Relaxed structures: Al3B2P4As

Films of Al3B2P4As with (010) faces were cut to different thicknesses. Each has the bulk's composition, and bare surfaces. Indices refer to the conventional cell of the ordered crystal (Cm). The in-plane lattice was held at the bulk's, and all atoms relaxed.

Al3B2P4As (Cm), relaxed in PBEsol:
{"group": "Cm", "cell": {"a": 12.174, "b": 3.563, "c": 8.895, "beta": 119.11}, "sites": [["Al", "2a", 0.2002, 0, 0.7808], ["Al", "2a", 0.3083, 0.5, 0.2109], ["Al", "2a", 0.4018, 0, 0.6157], ["As", "2a", 0.1789, 0, 0.0365], ["B", "2a", 0.0024, 0, 0.0211], ["B", "2a", 0.0981, 0.5, 0.3823], ["P", "2a", 0.0172, 0, 0.2527], ["P", "2a", 0.0917, 0.5, 0.601], ["P", "2a", 0.2797, 0.5, 0.4534], ["P", "2a", 0.4217, 0, 0.8956]]}

Al3B2P4As (Cm), relaxed in r2SCAN+D3(BJ):
{"group": "Cm", "cell": {"a": 12.154, "b": 3.569, "c": 8.887, "beta": 119.15}, "sites": [["Al", "2a", 0.2001, 0, 0.7819], ["Al", "2a", 0.3074, 0.5, 0.21], ["Al", "2a", 0.4015, 0, 0.6143], ["As", "2a", 0.1799, 0, 0.0373], ["B", "2a", 0.0025, 0, 0.0206], ["B", "2a", 0.0986, 0.5, 0.3837], ["P", "2a", 0.0162, 0, 0.2524], ["P", "2a", 0.0925, 0.5, 0.6036], ["P", "2a", 0.2807, 0.5, 0.4531], ["P", "2a", 0.4207, 0, 0.8931]]}

The (010) surface of Al3B2P4As (Cm), 3.6 Å film, relaxed in HSE06:
20
Lattice="11.0575 -0.0044 0 -2.4017 8.58 0 0 0 14.781" pbc="T T F"
As 3.023 3.142 6.135
P 7.688 1.334 6.256
P -1.258 8.144 6.293
P 8.833 4.358 6.371
P 3.804 6.262 6.881
B 9.016 2.533 6.973
Al 2.868 0.896 7.064
Al -0.868 6.06 7.229
B 4.167 4.411 7.27
Al 1.08 3.598 7.425
Al 5.409 7.886 7.354
B 10.896 0.12 7.511
Al 5.863 1.767 7.551
Al 7.195 5.183 7.716
B 2.286 6.825 7.808
P -0.525 1.975 7.905
P 4.505 0.07 8.409
P 5.473 3.851 8.489
P 0.957 5.626 8.523
As 7.351 7.429 8.646

The (010) surface of Al3B2P4As (Cm), 3.6 Å film, relaxed in PBEsol:
20
Lattice="11.0424 0.0024 0 -2.3931 8.5682 0 0 0 14.781" pbc="T T F"
P 7.661 1.336 6.246
As 3.065 3.143 6.153
P -1.232 8.131 6.241
P 8.817 4.35 6.336
P 3.808 6.249 6.925
B 8.987 2.536 6.956
Al 2.855 0.896 7.091
Al -0.893 6.057 7.237
B 4.181 4.407 7.317
Al 1.078 3.606 7.395
Al 5.401 7.893 7.385
B 10.898 0.125 7.464
Al 5.824 1.775 7.544
Al 7.179 5.182 7.691
B 2.27 6.818 7.824
P -0.518 1.964 7.855
P 4.495 0.064 8.445
P 5.486 3.848 8.542
P 0.945 5.618 8.534
As 7.388 7.43 8.628

The (010) surface of Al3B2P4As (Cm), 3.6 Å film, relaxed in r2SCAN:
20
Lattice="11.0666 0.0035 0 -2.3976 8.5906 0 0 0 14.781" pbc="T T F"
As 3.029 3.15 6.144
P 7.686 1.339 6.261
P -1.242 8.153 6.29
P 8.836 4.373 6.366
P 3.812 6.274 6.894
B 9.019 2.545 6.965
Al 2.874 0.902 7.059
Al -0.865 6.062 7.217
B 4.179 4.421 7.275
Al 1.085 3.602 7.428
Al 5.419 7.899 7.353
B 10.911 0.128 7.506
Al 5.867 1.768 7.565
Al 7.209 5.2 7.723
B 2.287 6.838 7.816
P -0.522 1.978 7.886
P 4.501 0.076 8.415
P 5.489 3.86 8.491
P 0.955 5.633 8.52
As 7.363 7.447 8.637

The (010) surface of Al3B2P4As (Cm), 3.6 Å film, relaxed in r2SCAN+D3(BJ):
20
Lattice="11.0197 -0.0045 0 -2.3936 8.5586 0 0 0 14.781" pbc="T T F"
As 3.016 3.133 6.129
P 7.654 1.325 6.249
P -1.249 8.122 6.282
P 8.795 4.353 6.356
P 3.789 6.249 6.88
B 8.98 2.529 6.962
Al 2.861 0.895 7.058
Al -0.865 6.042 7.221
B 4.159 4.4 7.268
Al 1.082 3.587 7.426
Al 5.394 7.865 7.354
B 10.865 0.118 7.512
Al 5.842 1.76 7.56
Al 7.174 5.172 7.723
B 2.273 6.811 7.819
P -0.524 1.972 7.9
P 4.482 0.075 8.425
P 5.457 3.841 8.499
P 0.948 5.607 8.532
As 7.328 7.41 8.652

The (010) surface of Al3B2P4As (Cm), 5.3 Å film, relaxed in HSE06:
30
Lattice="11.0575 -0.0044 0 -2.4017 8.58 0 0 0 16.5613" pbc="T T F"
As 2.711 3.203 6.118
P 7.617 1.485 6.257
P 8.767 4.318 6.269
P -1.459 8.314 6.436
P 3.578 6.296 6.515
Al 2.945 0.875 6.749
Al -0.821 6.085 6.769
Al 5.374 7.799 6.761
B 9.102 2.538 6.923
B 4.078 4.464 6.925
B 0.109 0.082 8.281
P 4.584 0.082 8.281
Al 6.336 1.699 8.281
P 10.45 1.995 8.281
Al 1.412 3.395 8.281
P 5.389 3.923 8.281
Al 7.614 4.878 8.281
P 0.931 5.69 8.281
B 2.642 6.722 8.281
As 7.192 7.282 8.281
B 9.102 2.538 9.638
B 4.078 4.464 9.636
Al 2.945 0.875 9.812
Al -0.821 6.085 9.792
Al 5.374 7.798 9.8
P 3.578 6.296 10.046
P -1.459 8.313 10.125
P 7.617 1.485 10.304
P 8.767 4.318 10.292
As 2.711 3.203 10.443

The (010) surface of Al3B2P4As (Cm), 5.3 Å film, relaxed in PBEsol:
30
Lattice="11.0424 0.0024 0 -2.3931 8.5682 0 0 0 16.5613" pbc="T T F"
As 2.714 3.218 6.108
P 7.616 1.503 6.241
P 8.764 4.309 6.256
P -1.484 8.317 6.429
P 3.59 6.273 6.552
Al 2.915 0.888 6.775
Al -0.843 6.09 6.792
Al 5.366 7.814 6.79
B 9.086 2.547 6.95
B 4.079 4.447 6.955
B 0.119 0.082 8.281
P 4.576 0.077 8.28
Al 6.355 1.678 8.28
P 10.442 1.995 8.281
Al 1.436 3.377 8.281
P 5.404 3.902 8.28
Al 7.642 4.851 8.281
P 0.933 5.676 8.28
B 2.628 6.709 8.28
As 7.203 7.264 8.281
B 9.086 2.548 9.611
B 4.079 4.447 9.605
Al 2.915 0.889 9.786
Al -0.843 6.09 9.769
Al 5.366 7.814 9.772
P 3.59 6.273 10.008
P -1.484 8.317 10.132
P 7.616 1.503 10.32
P 8.764 4.309 10.305
As 2.715 3.218 10.453

The (010) surface of Al3B2P4As (Cm), 5.3 Å film, relaxed in r2SCAN:
30
Lattice="11.0666 0.0035 0 -2.3976 8.5906 0 0 0 16.5613" pbc="T T F"
As 2.716 3.206 6.12
P 7.621 1.489 6.259
P 8.78 4.338 6.27
P -1.45 8.319 6.429
P 3.594 6.308 6.507
Al 2.944 0.879 6.742
Al -0.81 6.092 6.763
Al 5.386 7.813 6.754
B 9.107 2.551 6.915
B 4.088 4.475 6.914
B 0.107 0.076 8.281
P 4.579 0.09 8.28
Al 6.333 1.703 8.28
P 10.454 2.008 8.281
Al 1.415 3.394 8.281
P 5.396 3.935 8.281
Al 7.622 4.899 8.281
P 0.937 5.693 8.28
B 2.651 6.735 8.28
As 7.193 7.295 8.281
B 9.107 2.552 9.647
B 4.088 4.475 9.647
Al 2.944 0.88 9.819
Al -0.809 6.092 9.798
Al 5.385 7.814 9.807
P 3.594 6.308 10.054
P -1.449 8.319 10.132
P 7.621 1.489 10.302
P 8.781 4.338 10.292
As 2.716 3.206 10.441

The (010) surface of Al3B2P4As (Cm), 5.3 Å film, relaxed in r2SCAN+D3(BJ):
30
Lattice="11.0197 -0.0045 0 -2.3936 8.5586 0 0 0 16.5613" pbc="T T F"
As 2.699 3.19 6.117
P 7.583 1.478 6.256
P 8.739 4.317 6.266
P -1.456 8.29 6.426
P 3.571 6.283 6.505
Al 2.934 0.871 6.74
Al -0.807 6.071 6.761
Al 5.36 7.777 6.751
B 9.068 2.535 6.913
B 4.069 4.454 6.912
B 0.107 0.077 8.281
P 4.559 0.087 8.281
Al 6.308 1.692 8.281
P 10.409 1.994 8.281
Al 1.41 3.376 8.281
P 5.371 3.916 8.281
Al 7.591 4.872 8.281
P 0.93 5.669 8.281
B 2.638 6.708 8.281
As 7.156 7.259 8.281
B 9.068 2.535 9.648
B 4.069 4.454 9.649
Al 2.934 0.871 9.821
Al -0.807 6.071 9.8
Al 5.36 7.777 9.81
P 3.571 6.283 10.056
P -1.456 8.29 10.135
P 7.583 1.478 10.306
P 8.739 4.317 10.295
As 2.699 3.19 10.444

The (010) surface of Al3B2P4As (Cm), 7.1 Å film, relaxed in PBEsol:
40
Lattice="11.0424 0.0024 0 -2.3931 8.5682 0 0 0 18.3416" pbc="T T F"
As 2.765 3.213 6.055
P 7.596 1.516 6.197
P 8.818 4.303 6.257
P -1.513 8.327 6.517
P 3.554 6.281 6.598
Al 2.876 0.912 6.876
Al -0.867 6.115 6.935
Al 5.276 7.85 6.898
B 9.058 2.522 6.964
B 4.063 4.463 6.997
Al 6.24 1.747 8.122
Al 1.317 3.389 8.07
Al 7.553 4.91 8.133
B 0.013 0.112 8.288
P 4.548 0.078 8.27
P 10.375 2.008 8.309
P 5.351 3.969 8.34
P 0.936 5.694 8.324
B 2.626 6.729 8.32
As 7.111 7.291 8.303
P 7.653 1.411 10.018
B 9.344 2.446 10.022
As 2.787 3.006 10.039
P 3.657 6.291 10.033
P -1.367 8.251 10.002
B 4.338 4.398 10.054
P 8.872 4.363 10.072
Al 3.228 0.625 10.208
Al -0.478 6.03 10.22
Al 5.642 7.674 10.272
B 10.78 0.181 11.345
Al 5.851 1.832 11.407
Al 0.951 3.565 11.444
B 2.34 6.805 11.377
Al 7.2 5.197 11.465
P 10.271 1.999 11.744
P 5.205 4.043 11.824
P 4.493 0.018 12.084
P 0.878 5.799 12.145
As 7.09 7.499 12.286

The (010) surface of Al3B2P4As (Cm), 7.1 Å film, relaxed in r2SCAN+D3(BJ):
40
Lattice="11.0197 -0.0045 0 -2.3936 8.5586 0 0 0 18.3416" pbc="T T F"
As 2.752 3.193 6.061
P 7.569 1.49 6.201
P 8.792 4.311 6.262
P -1.498 8.3 6.494
P 3.552 6.28 6.597
Al 2.881 0.894 6.828
Al 5.288 7.822 6.848
B 9.036 2.515 6.942
Al -0.84 6.102 6.883
B 4.055 4.453 6.988
Al 6.217 1.733 8.12
Al 1.313 3.393 8.065
Al 7.524 4.924 8.129
B 0.014 0.107 8.274
P 4.514 0.09 8.271
P 10.357 2.007 8.295
P 5.346 3.955 8.337
P 0.913 5.687 8.319
B 2.611 6.726 8.321
As 7.071 7.287 8.3
P 7.619 1.405 10.022
B 9.317 2.444 10.022
As 2.758 3.01 10.041
P 3.65 6.287 10.048
P -1.361 8.238 10.005
B 4.328 4.383 10.068
P 8.828 4.367 10.071
Al 3.211 0.647 10.212
Al -0.49 6.016 10.222
Al 5.626 7.669 10.276
B 10.761 0.171 11.353
B 2.329 6.798 11.4
Al 5.866 1.821 11.458
Al 0.974 3.546 11.493
Al 7.194 5.17 11.514
P 10.259 1.999 11.745
P 5.209 4.02 11.848
P 4.477 0.035 12.08
P 0.862 5.774 12.142
As 7.065 7.469 12.28
